Li2MnVF7 (Imma)

The starting structure is that of Ag2NiCrF7 (Imma), with Cr replaced by Mn, Ag replaced by Li, and Ni replaced by V.

VASP relaxed the atoms and the lattice in PBE+U, with PBE PAW potentials (Li_sv, F, V_pv, Mn_pv), a 520 eV cutoff, Gaussian smearing of 0.05 eV, U = 3.25 eV on V d, U = 3.9 eV on Mn d and 4×4×4 k-points along the computed cell's own vectors. r2SCAN was run once at that geometry, with no U, from the same starting spins. The spins are collinear and spin–orbit coupling is left out, so no moment has an orbital part. An atom's moment is the part within a sphere round it, so the atoms' moments needn't add up to the cell's. In a test, such moments on V to Ni lay typically 0.2 to 0.4 μB from measured ordered moments. In a test, a search of spin orders like the one below ended with antiparallel spins for three in four known antiferromagnets, and with parallel ones for seven in eight ferromagnets.

Computing times, on virtual CPUs of a shared server
Method | k-points | Work | Runs | Total CPU time
PBE+U (VASP) | 4×4×4 | 1 cell of 22 atoms, relaxed | 6 | 6.8 h
r2SCAN (VASP) | 4×4×4 | 1 cell of 22 atoms, fixed geometry | 1 | 2 h
A total includes any relaxation, mostly from another method's geometry, and further runs for band edges, spin states, other properties or references, whose cells and meshes can differ.

A machine-learned potential finds that the relaxed structure, once disturbed, distorts and gains about 69 meV per atom or more. The PBE+U formation energy is against the pure elements, each relaxed by the same method but with no U on V or Mn. It includes the fitted corrections of Wang et al. (2021) that the Materials Project uses: −0.462 eV for each F, −1.700 eV for each V and −1.668 eV for each Mn. In a test on known compounds, such values lay typically 0.05 eV per atom from measured enthalpies, and over 0.18 in one case of ten. It doesn't show whether the crystal is stable against other compounds.

The crystal is orthorhombic, Imma (No. 74), with a = 7.653 Å, b = 10.623 Å, c = 7.088 Å. These and the sites are of the conventional cell, and the computed one has 22 atoms.

Element | Site | Position | Spin moment in PBE+U (μB) | Spin moment in r2SCAN (μB)
Li | 4a | 0, 0, 0 | 0.00 | 0.00
Li | 4c | 1/4, 1/4, 1/4 | 0.00 | 0.00
F | 8h | 0, 0.0545, 0.2351 | 0.00 | 0.00
F | 16j | 0.1918, 0.1249, 0.5204 | 0.02 | 0.02
F | 4e | 0, 3/4, 0.1377 | 0.04 | 0.06
V | 4b | 0, 0, 1/2 | −1.88 | −1.83
Mn | 4d | 1/4, 1/4, 3/4 | 4.67 | 4.61

Net spin moment of the 22-atom cell: PBE+U gives 6.00 μB, r2SCAN gives 6.00 μB
Formation energy: PBE+U gives −3.060 eV/atom
Volume: PBE+U gives 13.10 Å³ per atom

In PBE+U the state given has antiparallel spins that don't cancel, and a gap at the computed k-points. Its spins started with sizes of 3 μB on V and 5 μB on Mn. The crystal was first relaxed from a start with parallel spins, and two other patterns of signs were then tried at that geometry. The lower lay 3 meV per atom of Mn or V below the first state, so it was relaxed in its turn and is the one given. The first had parallel spins, with a net moment of 14.00 μB for this cell. So small a difference leaves the true order open. The relaxation kept the symmetry of the atoms and their starting spins. Any distortions of under 0.02 Å were then averaged out.